Relaxed structures: CdZn2SSe2

A uniaxial stress strained CdZn2SSe2 along [100]. Positive strain is tensile. Indices refer to the conventional cell of the ordered crystal (Cm). The atoms and the rest of the lattice relaxed, so that the only stress is the imposed one.

CdZn2SSe2 (Cm), relaxed in rev-vdW-DF2 (CP2K):
{"group": "Cm", "cell": {"a": 13.558, "b": 4.058, "c": 5.798, "beta": 114.96}, "sites": [["Cd", "2a", 0.16, 0.5, 0.6492], ["S", "2a", 0.4906, 0, 0.2239], ["Se", "2a", 0.1668, 0, 0.9498], ["Se", "2a", 0.3433, 0.5, 0.5818], ["Zn", "2a", 0.3428, 0, 0.336], ["Zn", "2a", 0.4965, 0.5, 0.0093]]}

CdZn2SSe2 (Cm), +1% uniaxial strain along [100], relaxed in r2SCAN (our DFT code):
{"group": "Cm", "cell": {"a": 13.535, "b": 4.015, "c": 5.727, "beta": 114.83}, "sites": [["Cd", "2a", 0.1618, 0.5, 0.6742], ["S", "2a", 0.4901, 0, 0.7548], ["Se", "2a", 0.1658, 0, 0.3816], ["Se", "2a", 0.3436, 0.5, 0.1054], ["Zn", "2a", 0.3417, 0, 0.351], ["Zn", "2a", 0.497, 0.5, 0.9829]]}

CdZn2SSe2 (Cm), +1% uniaxial strain along [100], relaxed in PBEsol (our DFT code):
{"group": "Cm", "cell": {"a": 13.434, "b": 3.989, "c": 5.689, "beta": 114.81}, "sites": [["Cd", "2a", 0.1616, 0.5, 0.6741], ["S", "2a", 0.4904, 0, 0.755], ["Se", "2a", 0.1658, 0, 0.3824], ["Se", "2a", 0.3432, 0.5, 0.1046], ["Zn", "2a", 0.3419, 0, 0.3513], ["Zn", "2a", 0.4971, 0.5, 0.9825]]}

CdZn2SSe2 (Cm), +1% uniaxial strain along [100], relaxed in rev-vdW-DF2 (CP2K):
{"group": "Cm", "cell": {"a": 13.663, "b": 4.054, "c": 5.779, "beta": 114.85}, "sites": [["Cd", "2a", 0.1609, 0.5, 0.6727], ["S", "2a", 0.4904, 0, 0.756], ["Se", "2a", 0.1663, 0, 0.3824], ["Se", "2a", 0.3429, 0.5, 0.1041], ["Zn", "2a", 0.3429, 0, 0.3509], ["Zn", "2a", 0.4965, 0.5, 0.984]]}

CdZn2SSe2 (Cm), +2% uniaxial strain along [100], relaxed in r2SCAN (our DFT code):
{"group": "Cm", "cell": {"a": 13.577, "b": 4.011, "c": 5.709, "beta": 114.15}, "sites": [["Cd", "2a", 0.1624, 0.5, 0.6759], ["S", "2a", 0.4898, 0, 0.7535], ["Se", "2a", 0.1654, 0, 0.3802], ["Se", "2a", 0.3432, 0.5, 0.1044], ["Zn", "2a", 0.3419, 0, 0.3523], ["Zn", "2a", 0.4972, 0.5, 0.9837]]}

CdZn2SSe2 (Cm), +2% uniaxial strain along [100], relaxed in PBEsol (our DFT code):
{"group": "Cm", "cell": {"a": 13.475, "b": 3.984, "c": 5.671, "beta": 114.13}, "sites": [["Cd", "2a", 0.1623, 0.5, 0.6757], ["S", "2a", 0.4902, 0, 0.7537], ["Se", "2a", 0.1654, 0, 0.381], ["Se", "2a", 0.3428, 0.5, 0.1036], ["Zn", "2a", 0.3421, 0, 0.3527], ["Zn", "2a", 0.4974, 0.5, 0.9833]]}

CdZn2SSe2 (Cm), +2% uniaxial strain along [100], relaxed in rev-vdW-DF2 (CP2K):
{"group": "Cm", "cell": {"a": 13.71, "b": 4.048, "c": 5.761, "beta": 114.19}, "sites": [["Cd", "2a", 0.1619, 0.5, 0.6739], ["S", "2a", 0.4905, 0, 0.7545], ["Se", "2a", 0.1657, 0, 0.3798], ["Se", "2a", 0.3426, 0.5, 0.1035], ["Zn", "2a", 0.3429, 0, 0.3543], ["Zn", "2a", 0.4964, 0.5, 0.9841]]}

CdZn2SSe2 (Cm), +3% uniaxial strain along [100], relaxed in r2SCAN (our DFT code):
{"group": "Cm", "cell": {"a": 13.621, "b": 4.007, "c": 5.691, "beta": 113.48}, "sites": [["Cd", "2a", 0.163, 0.5, 0.6774], ["S", "2a", 0.4896, 0, 0.7523], ["Se", "2a", 0.165, 0, 0.3789], ["Se", "2a", 0.3429, 0.5, 0.1035], ["Zn", "2a", 0.342, 0, 0.3535], ["Zn", "2a", 0.4975, 0.5, 0.9844]]}

CdZn2SSe2 (Cm), +3% uniaxial strain along [100], relaxed in PBEsol (our DFT code):
{"group": "Cm", "cell": {"a": 13.519, "b": 3.98, "c": 5.653, "beta": 113.45}, "sites": [["Cd", "2a", 0.1628, 0.5, 0.6772], ["S", "2a", 0.4899, 0, 0.7525], ["Se", "2a", 0.165, 0, 0.3796], ["Se", "2a", 0.3424, 0.5, 0.1026], ["Zn", "2a", 0.3422, 0, 0.3539], ["Zn", "2a", 0.4976, 0.5, 0.9841]]}

CdZn2SSe2 (Cm), +3% uniaxial strain along [100], relaxed in rev-vdW-DF2 (CP2K):
{"group": "Cm", "cell": {"a": 13.754, "b": 4.043, "c": 5.745, "beta": 113.53}, "sites": [["Cd", "2a", 0.163, 0.5, 0.6763], ["S", "2a", 0.4904, 0, 0.7527], ["Se", "2a", 0.165, 0, 0.3785], ["Se", "2a", 0.3425, 0.5, 0.1032], ["Zn", "2a", 0.3424, 0, 0.3557], ["Zn", "2a", 0.4966, 0.5, 0.9836]]}

CdZn2SSe2 (Cm), +3% uniaxial strain along [100], other dimensions held, relaxed in r2SCAN (our DFT code):
{"group": "Cm", "cell": {"a": 13.663, "b": 4.02, "c": 5.775, "beta": 114.03}, "sites": [["Cd", "2a", 0.1627, 0.5, 0.6758], ["S", "2a", 0.4898, 0, 0.7528], ["Se", "2a", 0.1652, 0, 0.3802], ["Se", "2a", 0.343, 0.5, 0.1041], ["Zn", "2a", 0.342, 0, 0.3529], ["Zn", "2a", 0.4972, 0.5, 0.9843]]}

CdZn2SSe2 (Cm), +3% uniaxial strain along [100], other dimensions held, relaxed in PBEsol (our DFT code):
{"group": "Cm", "cell": {"a": 13.56, "b": 3.993, "c": 5.737, "beta": 114.0}, "sites": [["Cd", "2a", 0.1625, 0.5, 0.6757], ["S", "2a", 0.4902, 0, 0.753], ["Se", "2a", 0.1652, 0, 0.3809], ["Se", "2a", 0.3425, 0.5, 0.1032], ["Zn", "2a", 0.3422, 0, 0.3533], ["Zn", "2a", 0.4974, 0.5, 0.984]]}

CdZn2SSe2 (Cm), +3% uniaxial strain along [100], other dimensions held, relaxed in rev-vdW-DF2 (CP2K):
{"group": "Cm", "cell": {"a": 13.791, "b": 4.059, "c": 5.829, "beta": 114.06}, "sites": [["Cd", "2a", 0.1621, 0.5, 0.6747], ["S", "2a", 0.4902, 0, 0.7536], ["Se", "2a", 0.1655, 0, 0.3807], ["Se", "2a", 0.3425, 0.5, 0.1032], ["Zn", "2a", 0.3429, 0, 0.3535], ["Zn", "2a", 0.4969, 0.5, 0.9843]]}
